Relaxed structures: SiGe

Films of SiGe with (0001) faces were cut to different thicknesses. Hydrogen caps every broken bond. The in-plane lattice was held at the bulk's, and all atoms relaxed.

The (0001) surface of SiGe (P63/mmc), 6.4 Å film, hydrogen-capped, relaxed in PBEsol (GPAW):
6
Lattice="3.9249 0 0 -1.9625 3.3991 0 0 0 20.062" pbc="T T F"
H 0 2.266 6.524
Ge 0 2.266 8.088
Si 0 0 8.861
Si 0 0 11.201
Ge 1.962 1.133 11.974
H 1.962 1.133 13.538

The (0001) surface of SiGe (P63/mmc), 12.8 Å film, hydrogen-capped, relaxed in PBEsol (GPAW):
10
Lattice="3.9249 0 0 -1.9625 3.3991 0 0 0 26.4788" pbc="T T F"
H 0 2.266 6.524
Ge 0 2.266 8.089
Si 0 0 8.861
Si 0 0 11.203
Ge 1.962 1.133 12.004
Ge 1.962 1.133 14.475
Si 0 0 15.276
Si 0 0 17.618
Ge 0 2.266 18.39
H 0 2.266 19.955

The (0001) surface of SiGe (P63/mmc), 19.3 Å film, hydrogen-capped, relaxed in PBEsol (GPAW):
14
Lattice="3.9249 0 0 -1.9625 3.3991 0 0 0 32.8955" pbc="T T F"
H 0 2.266 6.523
Ge 0 2.266 8.088
Si 0 0 8.861
Si 0 0 11.202
Ge 1.962 1.133 12.003
Ge 1.962 1.133 14.476
Si 0 0 15.276
Si 0 0 17.619
Ge 0 2.266 18.419
Ge 0 2.266 20.892
Si 0 0 21.693
Si 0 0 24.035
Ge 1.962 1.133 24.807
H 1.962 1.133 26.372
